Crystal record: MnTl3Al2 (P321)

The starting structure is that of MoAl5 (P6322), with Mo replaced by Mn, and the Al on one of its sites replaced by Tl.

Method
VASP relaxed the atoms and the lattice in PBE, with PBE PAW potentials (Al, Mn_pv, Tl_d), a 520 eV cutoff, Gaussian smearing of 0.1 eV and 5×5×2 k-points along the computed cell's own vectors. The spins are collinear and spin–orbit coupling is left out, so no moment has an orbital part. An atom's moment is the part within a sphere round it, so the atoms' moments needn't add up to the cell's. In a test, such moments on V to Ni lay typically 0.2 to 0.4 μB from measured ordered moments. In a test, a search of spin orders like the one below ended with antiparallel spins for three in four known antiferromagnets, and with parallel ones for seven in eight ferromagnets.

Computing times, on virtual CPUs of a shared server
Method | k-points | Work | Runs | Total CPU time
PBE (VASP) | 5×5×2 | 1 cell of 24 atoms, relaxed | 21 | 9.3 h
A total includes any relaxation, mostly from another method's geometry, and further runs for band edges, spin states, other properties or references, whose cells and meshes can differ.

A machine-learned potential finds that the relaxed structure, once disturbed, distorts and gains about 130 meV per atom or more. The PBE formation energy is against the pure elements, each relaxed by the same method, and has no fitted corrections. In a test on known compounds, such values lay typically 0.05 eV per atom from measured enthalpies, and over 0.18 in one case of ten.

Results
Property | Method and value
Net spin moment of the 24-atom cell | PBE gives 0.00 μB
Formation energy | PBE gives 0.407 eV/atom
Volume | PBE gives 23.11 Å³ per atom

In PBE the state given has antiparallel spins that cancel, and no gap or one of under 0.1 eV. Its spins started with sizes of 4 μB on Mn. The cell was doubled to hold this order. The crystal was first relaxed from a start with parallel spins, and two other patterns of signs were then tried at that geometry. The lower lay 18 meV per atom of Mn below the first state, so it was relaxed in its turn and is the one given. The first had parallel spins, with a net moment of 15.28 μB for this cell. An order that wasn't tried may lie lower. The relaxation kept the symmetry of the atoms and their starting spins. Any distortions of under 0.02 Å were then averaged out. The crystal started in the space group P6322 and ended in P321. That change may belong to this one state at 0 K, and need not be seen in a sample.

As the formation energy is positive, the crystal is unstable against its elements in this method.

Structure
The crystal is trigonal (P321). Its 24-atom cell in fractional coordinates:
a, b, c = 5.63, 5.63, 20.208 Å; α, β, γ = 90°, 90°, 120°
Al 0 0 0.3739
Al 0.6667 0.3333 0.1252
Al 0 0 0.1261
Al 0.3333 0.6667 0.3748
Al 0 0 0.8739
Al 0.6667 0.3333 0.6252
Al 0 0 0.6261
Al 0.3333 0.6667 0.8748
Mn 0.3333 0.6667 0.1236
Mn 0.6667 0.3333 0.3764
Mn 0.3333 0.6667 0.6236
Mn 0.6667 0.3333 0.8764
Tl 0.6644 0 0
Tl 0 0.6644 0
Tl 0.6633 0.6633 0.25
Tl 0.3367 0 0.25
Tl 0.3356 0.3356 0
Tl 0 0.3367 0.25
Tl 0.6644 0 0.5
Tl 0 0.6644 0.5
Tl 0.6633 0.6633 0.75
Tl 0.3367 0 0.75
Tl 0.3356 0.3356 0.5
Tl 0 0.3367 0.75

Spin moments in μB, in the same order of atoms:
PBE: −0.01 −0.01 −0.01 −0.01 0.01 0.01 0.01 0.01 3.94 3.94 −3.94 −3.94 0.00 0.00 −0.01 −0.01 0.00 −0.01 0.00 0.00 0.01 0.01 0.00 0.01